Li4Zr2Se3S3 (Cm)

Li4Zr2Se3S3 was modelled from Cu2ZrS3 (C2/m) by replacing 50% of the S by Se in an ordered pattern, then replacing Cu by Li.

Method
We optimised the atoms and lattice with plane-wave PBEsol in our DFT code, keeping the symmetry. We then ran the hybrid HSE06 (VASP) on the result. For comparison we relaxed it with the hybrid PBEsol0+SOC (our DFT code).

Computing times, on virtual CPUs of a shared AMD EPYC server
Method | k-points | One run
PBEsol (our DFT code) | 7×4×7 | 90 s on 1 CPU
r2SCAN (our DFT code) | 7×4×7 | 1.7 min on 1 CPU
PBEsol0+SOC (our DFT code) | 4×3×4 | 2.5 min on 12 CPUs
HSE06 (VASP) | 4×2×4 | not given
One run is the wall time to compute the 12-atom cell from scratch, at fixed geometry with those k-points, plus any analysis of its bands, orbitals and charges, which differs between methods. Semilocal runs correct the energies, forces and stresses of PBEsol0+SOC (our DFT code) for a coarse k-mesh, and a single run's time leaves them out.

An atom moved by 1.6 Å as the cell relaxed, so its bonds may not be those that it was built with. The cell's proportions changed by 27% as it relaxed. The formation energy's elemental references include the S8 molecule. PBEsol0 is a global hybrid on PBEsol.

Properties
Property | Method and value
Band gap (eV) | PBEsol gives 0.84, HSE06 gives 1.74, PBEsol0+SOC gives 2.39
Formation energy (eV/atom) | PBEsol gives −1.370
Volume per atom (Å³) | PBEsol gives 20.54, PBEsol0+SOC gives 20.87
Harmonic-mean hole mass (m_e) | PBEsol gives 0.60

In PBEsol the gap is indirect; the valence edge is mainly S p and Se p; the conduction edge is mainly Zr d. VdW-DF2 in the program VASP has no result, as it relaxes the crystal to another structure. The hybrid HSE06 in our DFT code has no result, as it relaxes the crystal to another structure.

Stability
At 0 K, PBEsol finds it unstable against strain.

Structure
The crystal is monoclinic (Cm). Its primitive cell in POSCAR format:
Li4Zr2Se3S3
1.0
-3.7723 0 0
0 -0.105 6.65
1.8861 9.8092 1.1424
Se S Li Zr
3 3 4 2
Direct
0.1039 0.8634 0.2077
0.8949 0.145 0.7898
0.7687 0.7423 0.5374
0.2344 0.2168 0.4687
0.4268 0.6447 0.8535
0.5772 0.3516 0.1545
0.0243 0.2195 0.0486
0.9771 0.785 0.9542
0.3367 0.4252 0.6734
0.6505 0.6052 0.3009
0.3411 0.92 0.6823
0.6645 0.0812 0.329